Relaxed structures: Ga4Sb3Bi

The Sb and Bi atoms of Ga4Sb3Bi were arranged in different patterns on the sites that they share. All patterns used one cell of 16 atoms with 8 of these sites, and the atoms and the lattice relaxed.

Ga4Sb3Bi (Pm), relaxed in PBEsol (GPAW):
{"group": "Pm", "cell": {"a": 7.159, "b": 4.344, "c": 7.53, "beta": 90.0}, "sites": [["Bi", "1a", 0.6269, 0, 0.1655], ["Ga", "1a", 0.0081, 0, 0.1665], ["Ga", "1a", 0.4963, 0, 0.8273], ["Ga", "1b", 0.4967, 0.5, 0.3391], ["Ga", "1b", 0.9972, 0.5, 0.6672], ["Sb", "1a", 0.1244, 0, 0.8313], ["Sb", "1b", 0.1257, 0.5, 0.3358], ["Sb", "1b", 0.625, 0.5, 0.6673]]}

Ga4Sb3Bi (P1), Cm order with 42% unlike pairs, relaxed in PBEsol (GPAW):
16
Lattice="-7.16 4.3468 0.0037 7.1589 4.3451 0.0041 -0.0018 4.3556 -7.5228" pbc="T T T"
Ga 0.032 4.362 -6.315
Sb -2.7 8.692 -6.305
Ga -0.027 8.694 -6.303
Bi 4.471 8.705 -6.313
Sb 0.903 6.53 -5.057
Ga -3.646 6.554 -5.074
Ga 3.564 6.495 -5.04
Sb 0.855 10.87 -5.05
Bi -2.688 6.528 -2.552
Ga -0.026 2.17 -2.546
Ga 0.033 6.53 -2.55
Sb 4.46 6.514 -2.544
Ga -3.595 4.318 -1.279
Sb 0.857 4.346 -1.292
Ga 3.515 4.375 -1.313
Sb 0.904 8.698 -1.291
